Sc2IrAl (P4/mmm)

The starting structure is a calculated one from the Alexandria database (agm005661188).

r2SCAN: meta-GGA DFT (VASP), gave the structure
HSE06: hybrid DFT (VASP), at the r2SCAN geometry
PBEsol: plane-wave DFT (VASP), relaxed for itself
PET-OMat-S: machine-learned potential, relaxed for itself

Computing times, on virtual CPUs of a shared Intel Xeon server
Method | k-points | One run
r2SCAN (VASP) | 12×12×6 | not given
r2SCAN (GPAW) | 12×12×6 | 2.5 min on 6 CPUs
PBEsol (VASP) | 12×12×6 | not given
r2SCAN+rVV10 (VASP) | 12×12×6 | not given
OFR2 (VASP) | 12×12×6 | not given
HSE06 (VASP) | 12×12×6 | not given
HSEsol (VASP) | 12×12×6 | not given
PET-OMat-S | n/a | under 1 s on 1 CPU
One run is the wall time to compute the 4-atom cell from scratch, at fixed geometry with those k-points, plus any analysis of its bands, orbitals and charges, which differs between methods. HSE06 (VASP) takes its exact exchange from every second k-point along each axis. HSEsol (VASP) takes its exact exchange from every second k-point along each axis.

The Fermi velocity is from interpolated bands, which at times puts it 10 to 20% too low. HSE06 tends to make a metal's bands too wide and its moments too large, so a GGA is often nearer to measurement. The density of states is a broadened average over interpolated bands, and can be 20% or more from the value at the Fermi level itself. A review of the runs doubts the density of states from HSE06 (VASP), as the k-mesh, or the interpolation on it, may be too coarse.

data_Sc2IrAl
_symmetry_space_group_name_H-M 'P4/mmm'
_symmetry_Int_Tables_number 123
_cell_length_a 3.321
_cell_length_b 3.321
_cell_length_c 6.503
_cell_angle_alpha 90
_cell_angle_beta 90
_cell_angle_gamma 90
loop_
_atom_site_label
_atom_site_fract_x
_atom_site_fract_y
_atom_site_fract_z
Al1 0.5 0.5 0.5
Sc1 0 0 0.2346
Ir1 0.5 0.5 0

Property | Method and value
Formation energy (eV/atom) | r2SCAN gives −0.830, PBEsol gives −0.750, PET-OMat-S gives −0.751
Volume per atom (Å³) | r2SCAN gives 17.93, PBEsol gives 17.50, PET-OMat-S gives 18.02
Bulk modulus (GPa) | PBEsol gives 115
Density of states at E_F (states/eV per atom) | r2SCAN gives 0.46, HSE06 gives 0.28, PBEsol gives 0.48
Shear modulus (GPa) | PBEsol gives 30
Highest phonon at Γ (cm⁻¹) | PBEsol gives 291, PET-OMat-S gives 280
Mean Fermi velocity (10⁵ m/s) | r2SCAN gives 5.0, HSE06 gives 9.0, PBEsol gives 4.7

It has no band gap in r2SCAN, and the states at the Fermi level are mainly Ir d and Sc d. It has none in HSE06 or HSEsol either.

At 0 K, PBEsol finds no imaginary vibration at the zone centre, though PET-OMat-S finds almost no stiffness against one strain.